Relaxed structures: Ca2Pd4InSb3

One point defect at a time was put into Ca2Pd4InSb3: Pd-on-Ca antisite; Ca-on-Pd antisite (site 2 of 3); In-on-Sb antisite (4-fold site). The perfect cell has 30 atoms. Its lattice was held, and the atoms relaxed.

Ca2Pd4InSb3 (P-4m2), relaxed in r2SCAN:
{"group": "P-4m2", "cell": {"a": 4.48, "c": 11.088}, "sites": [["Ca", "2g", 0, 0.5, 0.7637], ["In", "1c", 0.5, 0.5, 0.5], ["Pd", "1a", 0, 0, 0], ["Pd", "1b", 0.5, 0.5, 0], ["Pd", "2g", 0, 0.5, 0.3641], ["Sb", "1d", 0, 0, 0.5], ["Sb", "2g", 0, 0.5, 0.1308]]}

Ca2Pd4InSb3 (P-4m2), relaxed in PBEsol:
{"group": "P-4m2", "cell": {"a": 4.445, "c": 11.019}, "sites": [["Ca", "2g", 0, 0.5, 0.7635], ["In", "1c", 0.5, 0.5, 0.5], ["Pd", "1a", 0, 0, 0], ["Pd", "1b", 0.5, 0.5, 0], ["Pd", "2g", 0, 0.5, 0.3633], ["Sb", "1d", 0, 0, 0.5], ["Sb", "2g", 0, 0.5, 0.1306]]}

A neutral Pd-on-Ca antisite in Ca2Pd4InSb3 (P-4m2), 30-atom cell, relaxed in r2SCAN:
30
Lattice="4.4803 4.4803 0 -4.4803 8.9606 0 0 0 11.0879" pbc="T T T"
Pd -2.24 6.72 0.114
Pd 0 8.961 0.145
Pd 0 2.24 1.54
Sb -2.155 4.407 1.513
Sb 2.24 4.48 1.475
Sb -2.325 9.034 1.513
Ca -0.018 6.722 2.67
Ca 0.018 11.199 2.67
Pd 2.24 4.48 4.063
Pd -2.219 8.927 4.093
Pd 2.219 8.994 4.093
In 2.225 2.238 5.55
Sb 0.009 4.491 5.568
In -2.24 6.72 5.622
In 2.255 6.722 5.55
Sb 0 8.961 5.592
Sb -0.009 13.43 5.568
Pd 0 2.24 7.079
Pd 0.014 6.715 7.097
Pd -0.014 11.206 7.097
Ca -2.218 4.47 8.483
Ca 2.24 4.48 8.486
Ca -2.263 8.97 8.483
Sb 0 2.24 9.701
Sb -0.051 6.785 9.672
Sb 0.051 11.136 9.672
Pd 0.016 4.572 11.07
Pd 2.154 6.717 11.078
Pd -2.154 11.204 11.078
Pd -0.016 13.349 11.07

A neutral Pd-on-Ca antisite in Ca2Pd4InSb3 (P-4m2), 30-atom cell, relaxed in PBEsol:
30
Lattice="4.4445 4.4445 0 -4.4445 8.8891 0 0 0 11.0189" pbc="T T T"
Pd -2.222 6.667 0.136
Pd 0 8.889 0.165
Pd 0 2.222 1.528
Sb -2.117 4.352 1.502
Sb 2.222 4.445 1.473
Sb -2.327 8.982 1.502
Ca -0.021 6.676 2.655
Ca 0.021 11.102 2.655
Pd 2.222 4.445 4.037
Pd -2.201 8.852 4.059
Pd 2.201 8.926 4.059
In 2.209 2.217 5.515
Sb 0.008 4.455 5.533
In 2.235 6.672 5.515
Sb -0.008 13.323 5.533
In -2.222 6.667 5.592
Sb 0 8.889 5.558
Pd 0 2.222 7.043
Pd 0.015 6.662 7.061
Pd -0.015 11.116 7.061
Ca -2.195 4.431 8.428
Ca 2.222 4.445 8.427
Ca -2.249 8.903 8.428
Sb 0 2.222 9.64
Sb -0.066 6.745 9.614
Sb 0.066 11.034 9.614
Pd 0.026 4.538 10.989
Pd 2.134 6.654 10.994
Pd -2.134 11.125 10.994
Pd -0.026 13.241 10.989

A neutral Ca-on-Pd antisite (site 2 of 3) in Ca2Pd4InSb3 (P-4m2), 30-atom cell, relaxed in r2SCAN:
{"group": "C222", "cell": {"a": 6.336, "b": 19.008, "c": 11.088}, "sites": [["Ca", "2b", 0, 0.5, 0], ["Ca", "4k", 0.25, 0.25, 0.7643], ["Ca", "8l", 0.2497, 0.087, 0.253], ["In", "2c", 0, 0.5, 0.5], ["In", "4h", 0, 0.1706, 0.5], ["Pd", "2a", 0, 0, 0], ["Pd", "4g", 0, 0.1701, 0], ["Pd", "4g", 0, 0.3368, 0], ["Pd", "4k", 0.25, 0.25, 0.3604], ["Pd", "8l", 0.2474, 0.0848, 0.6262], ["Sb", "2d", 0, 0, 0.5], ["Sb", "4h", 0, 0.3311, 0.5], ["Sb", "4k", 0.25, 0.25, 0.1282], ["Sb", "8l", 0.2259, 0.0896, 0.8559]]}

A neutral Ca-on-Pd antisite (site 2 of 3) in Ca2Pd4InSb3 (P-4m2), 30-atom cell, relaxed in PBEsol:
{"group": "C222", "cell": {"a": 6.286, "b": 18.857, "c": 11.019}, "sites": [["Ca", "2b", 0, 0.5, 0], ["Ca", "4k", 0.25, 0.25, 0.7634], ["Ca", "8l", 0.2496, 0.4133, 0.2527], ["In", "2c", 0, 0.5, 0.5], ["In", "4h", 0, 0.17, 0.5], ["Pd", "2a", 0, 0, 0], ["Pd", "4g", 0, 0.1705, 0], ["Pd", "4g", 0, 0.3366, 0], ["Pd", "4k", 0.25, 0.25, 0.3606], ["Pd", "8l", 0.2478, 0.0845, 0.6278], ["Sb", "2d", 0, 0, 0.5], ["Sb", "4h", 0, 0.3314, 0.5], ["Sb", "4k", 0.25, 0.25, 0.1289], ["Sb", "8l", 0.2255, 0.0897, 0.8571]]}

A neutral In-on-Sb antisite (4-fold site) in Ca2Pd4InSb3 (P-4m2), 30-atom cell, relaxed in r2SCAN:
{"group": "C222", "cell": {"a": 6.336, "b": 19.008, "c": 11.088}, "sites": [["Ca", "4k", 0.25, 0.25, 0.763], ["Ca", "8l", 0.2498, 0.0834, 0.2377], ["In", "2c", 0, 0.5, 0.5], ["In", "2d", 0, 0, 0.5], ["In", "4h", 0, 0.1645, 0.5], ["Pd", "2a", 0, 0, 0], ["Pd", "2b", 0, 0.5, 0], ["Pd", "4g", 0, 0.1658, 0], ["Pd", "4g", 0, 0.3341, 0], ["Pd", "4k", 0.25, 0.25, 0.3629], ["Pd", "8l", 0.245, 0.4151, 0.636], ["Sb", "4h", 0, 0.3307, 0.5], ["Sb", "4k", 0.25, 0.25, 0.1297], ["Sb", "8l", 0.2499, 0.0827, 0.8683]]}

A neutral In-on-Sb antisite (4-fold site) in Ca2Pd4InSb3 (P-4m2), 30-atom cell, relaxed in PBEsol:
{"group": "C222", "cell": {"a": 6.286, "b": 18.857, "c": 11.019}, "sites": [["Ca", "4k", 0.25, 0.25, 0.7626], ["Ca", "8l", 0.2494, 0.0833, 0.2381], ["In", "2c", 0, 0.5, 0.5], ["In", "2d", 0, 0, 0.5], ["In", "4h", 0, 0.1644, 0.5], ["Pd", "2a", 0, 0, 0], ["Pd", "2b", 0, 0.5, 0], ["Pd", "4g", 0, 0.1661, 0], ["Pd", "4g", 0, 0.3339, 0], ["Pd", "4k", 0.25, 0.25, 0.3627], ["Pd", "8l", 0.2444, 0.4151, 0.6369], ["Sb", "4h", 0, 0.331, 0.5], ["Sb", "4k", 0.25, 0.25, 0.1299], ["Sb", "8l", 0.2499, 0.0828, 0.8688]]}
